Relaxed structures: BaSrFeBiO6

In BaSrFeBiO6, every Ba atom was replaced by Ca, Sn or Pb. Each began in the structure of BaSrFeBiO6, and the atoms and the lattice relaxed within its symmetry.

CaSrFeBiO6 (F-43m), spin-polarized, not the ground state, unstable to distortion according to a learned potential, relaxed in PBEsol (VASP):
{"group": "F-43m", "cell": {"a": 8.064}, "sites": [["Bi", "4a", 0, 0, 0], ["Ca", "4d", 0.25, 0.25, 0.75], ["Fe", "4b", 0, 0, 0.5], ["O", "24f", 0, 0, 0.2693], ["Sr", "4c", 0.25, 0.25, 0.25]]}

PbSrFeBiO6 (F-43m), held on the lattice of BaSrFeBiO6, spin-polarized, relaxed in PBEsol (VASP):
{"group": "F-43m", "cell": {"a": 8.186}, "sites": [["Bi", "4a", 0, 0, 0], ["Fe", "4b", 0, 0, 0.5], ["O", "24f", 0, 0, 0.2716], ["Pb", "4d", 0.25, 0.25, 0.75], ["Sr", "4c", 0.25, 0.25, 0.25]]}
